Relaxed structures: Ti2Rh

Superlattices of Ti2Rh and Ti2Zn were built with (001) interfaces. Each has n planes of Rh and then n of Zn, and n was varied. Each stands free: its atoms and lattice relaxed, so the two kinds of layer share one in-plane lattice. The two pure crystals are given unstrained, in the same structure.

Ti4ZnRh (P4/mmm), 1 + 1 superlattice, relaxed in PBEsol (VASP):
{"group": "P4/mmm", "cell": {"a": 3.03, "c": 9.962}, "sites": [["Rh", "1d", 0.5, 0.5, 0.5], ["Ti", "2g", 0, 0, 0.3421], ["Ti", "2h", 0.5, 0.5, 0.1673], ["Zn", "1a", 0, 0, 0]]}

Ti4ZnRh (P4/nmm), 2 + 2 superlattice, relaxed in PBEsol (VASP):
{"group": "P4/nmm", "origin": 2, "cell": {"a": 3.022, "c": 20.055}, "sites": [["Rh", "2c", 0.25, 0.25, 0.6209], ["Ti", "2c", 0.25, 0.25, 0.3004], ["Ti", "2c", 0.25, 0.25, 0.4574], ["Ti", "2c", 0.25, 0.25, 0.7867], ["Ti", "2c", 0.25, 0.25, 0.9554], ["Zn", "2c", 0.25, 0.25, 0.1295]]}

Ti2Zn (I4/mmm), relaxed in r2SCAN (VASP):
{"group": "I4/mmm", "cell": {"a": 3.023, "c": 10.566}, "sites": [["Ti", "4e", 0, 0, 0.3365], ["Zn", "2a", 0, 0, 0]]}
